Relaxed structures: Hf3TiS8

In Hf3TiS8, one Hf atom in 12 was replaced by Nb or La. All runs used one cell of 48 atoms, in which the atoms and the lattice relaxed.

Hf3TiS8 (R-3m), relaxed in r2SCAN+D3(BJ) (our DFT code):
{"group": "R-3m", "cell": {"a": 7.162, "c": 17.915}, "sites": [["Hf", "9e", 0, 0.5, 0], ["S", "6c", 0, 0, 0.2523], ["S", "18h", 0.0103, 0.5052, 0.7457], ["Ti", "3a", 0, 0, 0]]}

Hf3TiS8 (R-3m), relaxed in SCAN+rVV10 (VASP):
{"group": "R-3m", "cell": {"a": 7.139, "c": 18.031}, "sites": [["Hf", "9e", 0, 0.5, 0], ["S", "6c", 0, 0, 0.2532], ["S", "18h", 0.0086, 0.5043, 0.7449], ["Ti", "3a", 0, 0, 0]]}

Hf3TiS8 (R-3m), relaxed in HSE06+D3(BJ) (our DFT code):
{"group": "R-3m", "cell": {"a": 7.093, "c": 17.325}, "sites": [["Hf", "9e", 0, 0.5, 0], ["S", "6c", 0, 0, 0.2491], ["S", "18h", 0.012, 0.506, 0.7487], ["Ti", "3a", 0, 0, 0]]}

Nb substituting for Hf in Hf3TiS8 (R-3m), 1 in 12, spin-polarized, relaxed in r2SCAN+D3(BJ) (our DFT code):
{"group": "C2/m", "cell": {"a": 14.445, "b": 14.249, "c": 10.167, "beta": 91.14}, "sites": [["Hf", "2b", 0, 0.5, 0], ["Hf", "4f", 0.25, 0.25, 0.5], ["Hf", "8j", 0.1246, 0.3747, 0.2498], ["Hf", "8j", 0.1254, 0.1246, 0.2488], ["Nb", "2a", 0, 0, 0], ["S", "4i", 0.0005, 0, 0.7569], ["S", "4i", 0.0011, 0.5, 0.2482], ["S", "4i", 0.2489, 0.5, 0.2591], ["S", "4i", 0.2492, 0, 0.2576], ["S", "8j", 0.0007, 0.2486, 0.2404], ["S", "8j", 0.1194, 0.1246, 0.9989], ["S", "8j", 0.1203, 0.3704, 0.0013], ["S", "8j", 0.1293, 0.1209, 0.4975], ["S", "8j", 0.1296, 0.3787, 0.4988], ["S", "8j", 0.2485, 0.2497, 0.2511], ["Ti", "4g", 0, 0.2491, 0], ["Ti", "4i", 0.2498, 0.5, 0.5001]]}

Nb substituting for Hf in Hf3TiS8 (R-3m), 1 in 12, spin-polarized, relaxed in rVV10 (our DFT code):
{"group": "C2/m", "cell": {"a": 14.484, "b": 14.405, "c": 10.237, "beta": 90.51}, "sites": [["Hf", "2b", 0, 0.5, 0], ["Hf", "4f", 0.25, 0.25, 0.5], ["Hf", "8j", 0.1244, 0.3747, 0.2499], ["Hf", "8j", 0.1255, 0.1246, 0.2488], ["Nb", "2a", 0, 0, 0], ["S", "4i", 0.0001, 0.5, 0.7507], ["S", "4i", 0.0017, 0, 0.7559], ["S", "4i", 0.2496, 0.5, 0.7436], ["S", "4i", 0.2499, 0.5, 0.2581], ["S", "8j", 0.0005, 0.2486, 0.7586], ["S", "8j", 0.1205, 0.1246, 0.9978], ["S", "8j", 0.1214, 0.3704, 0.0003], ["S", "8j", 0.1282, 0.1208, 0.4985], ["S", "8j", 0.1285, 0.3787, 0.4999], ["S", "8j", 0.2497, 0.2497, 0.25], ["Ti", "4g", 0, 0.2493, 0], ["Ti", "4i", 0.2497, 0.5, 0.4999]]}

Nb substituting for Hf in Hf3TiS8 (R-3m), 1 in 12, spin-polarized, relaxed in HSE06+D3(BJ) (our DFT code):
{"group": "C2/m", "cell": {"a": 14.111, "b": 14.097, "c": 9.975, "beta": 90.05}, "sites": [["Hf", "2b", 0, 0.5, 0], ["Hf", "4f", 0.25, 0.25, 0.5], ["Hf", "8j", 0.1246, 0.3747, 0.7504], ["Hf", "8j", 0.1252, 0.1245, 0.7517], ["Nb", "2a", 0, 0, 0], ["S", "4i", 0.0018, 0.5, 0.2515], ["S", "4i", 0.0037, 0, 0.2454], ["S", "4i", 0.2476, 0.5, 0.2555], ["S", "4i", 0.2481, 0, 0.2569], ["S", "8j", 0.0025, 0.2484, 0.2427], ["S", "8j", 0.1218, 0.1248, 0.0048], ["S", "8j", 0.1226, 0.3696, 0.0023], ["S", "8j", 0.1268, 0.1201, 0.4991], ["S", "8j", 0.1271, 0.3792, 0.4977], ["S", "8j", 0.2486, 0.2504, 0.2477], ["Ti", "4g", 0, 0.2482, 0], ["Ti", "4i", 0.25, 0.5, 0.4995]]}

La substituting for Hf in Hf3TiS8 (R-3m), 1 in 12, relaxed in r2SCAN+D3(BJ) (our DFT code):
{"group": "C2/m", "cell": {"a": 14.521, "b": 14.504, "c": 10.222, "beta": 90.1}, "sites": [["Hf", "2b", 0, 0.5, 0], ["Hf", "4f", 0.25, 0.25, 0.5], ["Hf", "8j", 0.1244, 0.3758, 0.25], ["Hf", "8j", 0.1257, 0.1271, 0.2562], ["La", "2a", 0, 0, 0], ["S", "4i", 0.0021, 0.5, 0.249], ["S", "4i", 0.0098, 0, 0.2724], ["S", "4i", 0.2482, 0.5, 0.2592], ["S", "4i", 0.2484, 0, 0.2606], ["S", "8j", 0.0016, 0.2523, 0.244], ["S", "8j", 0.1203, 0.3748, 0.0026], ["S", "8j", 0.1252, 0.1457, 0.0098], ["S", "8j", 0.1302, 0.379, 0.4991], ["S", "8j", 0.1329, 0.1215, 0.5034], ["S", "8j", 0.2481, 0.252, 0.254], ["Ti", "4g", 0, 0.2529, 0], ["Ti", "4i", 0.2476, 0.5, 0.5]]}

La substituting for Hf in Hf3TiS8 (R-3m), 1 in 12, relaxed in rVV10 (our DFT code):
{"group": "C2/m", "cell": {"a": 14.556, "b": 14.664, "c": 10.282, "beta": 90.64}, "sites": [["Hf", "2b", 0, 0.5, 0], ["Hf", "4f", 0.25, 0.25, 0.5], ["Hf", "8j", 0.1249, 0.3758, 0.7508], ["Hf", "8j", 0.1255, 0.1272, 0.7433], ["La", "2a", 0, 0, 0], ["S", "4i", 0.0013, 0.5, 0.7496], ["S", "4i", 0.0084, 0, 0.7266], ["S", "4i", 0.2494, 0, 0.7407], ["S", "4i", 0.2498, 0.5, 0.7422], ["S", "8j", 0.0006, 0.2525, 0.7547], ["S", "8j", 0.1213, 0.3748, 0.9991], ["S", "8j", 0.1261, 0.1455, 0.9915], ["S", "8j", 0.1291, 0.3791, 0.4999], ["S", "8j", 0.1318, 0.1216, 0.4953], ["S", "8j", 0.2493, 0.2518, 0.7474], ["Ti", "4g", 0, 0.2522, 0], ["Ti", "4i", 0.2468, 0.5, 0.4994]]}

La substituting for Hf in Hf3TiS8 (R-3m), 1 in 12, relaxed in HSE06+D3(BJ) (our DFT code):
{"group": "C2/m", "cell": {"a": 14.086, "b": 14.393, "c": 10.039, "beta": 91.8}, "sites": [["Hf", "2b", 0, 0.5, 0], ["Hf", "4f", 0.25, 0.25, 0.5], ["Hf", "8j", 0.1252, 0.3757, 0.7507], ["Hf", "8j", 0.1259, 0.127, 0.7445], ["La", "2a", 0, 0, 0], ["S", "4i", 0.0007, 0.5, 0.2523], ["S", "4i", 0.0065, 0, 0.725], ["S", "4i", 0.2472, 0, 0.256], ["S", "4i", 0.2478, 0.5, 0.2584], ["S", "8j", 0.0017, 0.2523, 0.2459], ["S", "8j", 0.1233, 0.3742, 0.0016], ["S", "8j", 0.1274, 0.3798, 0.4981], ["S", "8j", 0.128, 0.146, 0.994], ["S", "8j", 0.1297, 0.121, 0.4934], ["S", "8j", 0.2481, 0.2482, 0.2507], ["Ti", "4g", 0, 0.2529, 0], ["Ti", "4i", 0.2485, 0.5, 0.5006]]}
